Relaxed structures: MnGaGe

In MnGaGe, one Mn atom in 8 was replaced by Zn or Ag. All runs used one cell of 24 atoms, in which the atoms and the lattice relaxed.

MnGaGe (P4/nmm), spin-polarized, relaxed in LDA (our DFT code):
{"group": "P4/nmm", "origin": 2, "cell": {"a": 3.859, "c": 5.627}, "sites": [["Ga", "2c", 0.25, 0.25, 0.29], ["Ge", "2c", 0.25, 0.25, 0.7275], ["Mn", "2a", 0.25, 0.75, 0]]}

Zn substituting for Mn in MnGaGe (P4/nmm), 1 in 8, spin-polarized, relaxed in r2SCAN (our DFT code):
{"group": "I-4m2", "cell": {"a": 8.086, "c": 11.79}, "sites": [["Ga", "8i", 0, 0.2486, 0.3543], ["Ga", "8i", 0, 0.2546, 0.8487], ["Ge", "8i", 0, 0.2485, 0.6378], ["Ge", "8i", 0, 0.2538, 0.1436], ["Mn", "2b", 0, 0, 0.5], ["Mn", "4f", 0, 0.5, 0.0001], ["Mn", "8g", 0.2441, 0.2441, 0], ["Zn", "2a", 0, 0, 0]]}

Zn substituting for Mn in MnGaGe (P4/nmm), 1 in 8, spin-polarized, relaxed in PBEsol (VASP):
{"group": "I-4m2", "cell": {"a": 7.849, "c": 11.442}, "sites": [["Ga", "8i", 0, 0.2464, 0.3612], ["Ga", "8i", 0, 0.2584, 0.8471], ["Ge", "8i", 0, 0.2477, 0.6301], ["Ge", "8i", 0, 0.2602, 0.1451], ["Mn", "2b", 0, 0, 0.5], ["Mn", "4f", 0, 0.5, 0.001], ["Mn", "8g", 0.2392, 0.2392, 0], ["Zn", "2a", 0, 0, 0]]}

Zn substituting for Mn in MnGaGe (P4/nmm), 1 in 8, spin-polarized, relaxed in LDA (our DFT code):
{"group": "I-4m2", "cell": {"a": 7.786, "c": 11.229}, "sites": [["Ga", "8i", 0, 0.2466, 0.3618], ["Ga", "8i", 0, 0.259, 0.8488], ["Ge", "8i", 0, 0.248, 0.6295], ["Ge", "8i", 0, 0.2607, 0.1433], ["Mn", "2b", 0, 0, 0.5], ["Mn", "4f", 0, 0.5, 0.0009], ["Mn", "8g", 0.2403, 0.2403, 0], ["Zn", "2a", 0, 0, 0]]}

Zn substituting for Mn in MnGaGe (P4/nmm), 1 in 8, spin-polarized, relaxed in HSE06 (our DFT code):
{"group": "I-4m2", "cell": {"a": 8.382, "c": 12.009}, "sites": [["Ga", "8i", 0, 0.2458, 0.3483], ["Ga", "8i", 0, 0.2534, 0.847], ["Ge", "8i", 0, 0.2458, 0.6392], ["Ge", "8i", 0, 0.2508, 0.1403], ["Mn", "2b", 0, 0, 0.5], ["Mn", "4f", 0, 0.5, 0.5013], ["Mn", "8g", 0.2474, 0.2474, 0], ["Zn", "2a", 0, 0, 0]]}

Ag substituting for Mn in MnGaGe (P4/nmm), 1 in 8, spin-polarized, relaxed in r2SCAN (our DFT code) (doubtful):
{"group": "I-4m2", "cell": {"a": 8.184, "c": 11.777}, "sites": [["Ag", "2a", 0, 0, 0], ["Ga", "8i", 0, 0.2492, 0.3527], ["Ga", "8i", 0, 0.2561, 0.85], ["Ge", "8i", 0, 0.2474, 0.6393], ["Ge", "8i", 0, 0.2587, 0.1421], ["Mn", "2b", 0, 0, 0.5], ["Mn", "4f", 0, 0.5, 0.5021], ["Mn", "8g", 0.2495, 0.2495, 0]]}

Ag substituting for Mn in MnGaGe (P4/nmm), 1 in 8, spin-polarized, relaxed in PBEsol (VASP):
{"group": "I-4m2", "cell": {"a": 7.893, "c": 11.465}, "sites": [["Ag", "2a", 0, 0, 0], ["Ga", "8i", 0, 0.2467, 0.357], ["Ga", "8i", 0, 0.2609, 0.8507], ["Ge", "8i", 0, 0.2482, 0.6345], ["Ge", "8i", 0, 0.2646, 0.1418], ["Mn", "2b", 0, 0, 0.5], ["Mn", "4f", 0, 0.5, 0.5], ["Mn", "8g", 0.2496, 0.2496, 0.5]]}

Ag substituting for Mn in MnGaGe (P4/nmm), 1 in 8, spin-polarized, relaxed in LDA (our DFT code) (doubtful):
{"group": "I-4m2", "cell": {"a": 7.852, "c": 11.132}, "sites": [["Ag", "2a", 0, 0, 0], ["Ga", "8i", 0, 0.2465, 0.361], ["Ga", "8i", 0, 0.2619, 0.8509], ["Ge", "8i", 0, 0.2475, 0.6297], ["Ge", "8i", 0, 0.2654, 0.1404], ["Mn", "2b", 0, 0, 0.5], ["Mn", "4f", 0, 0.5, 0.5003], ["Mn", "8g", 0.2457, 0.2457, 0]]}

Ag substituting for Mn in MnGaGe (P4/nmm), 1 in 8, spin-polarized, relaxed in HSE06 (our DFT code):
{"group": "I-4m2", "cell": {"a": 8.422, "c": 11.97}, "sites": [["Ag", "2a", 0, 0, 0], ["Ga", "8i", 0, 0.249, 0.3486], ["Ga", "8i", 0, 0.2533, 0.8471], ["Ge", "8i", 0, 0.2463, 0.6389], ["Ge", "8i", 0, 0.2567, 0.1406], ["Mn", "2b", 0, 0, 0.5], ["Mn", "4f", 0, 0.5, 0.5035], ["Mn", "8g", 0.249, 0.249, 0]]}
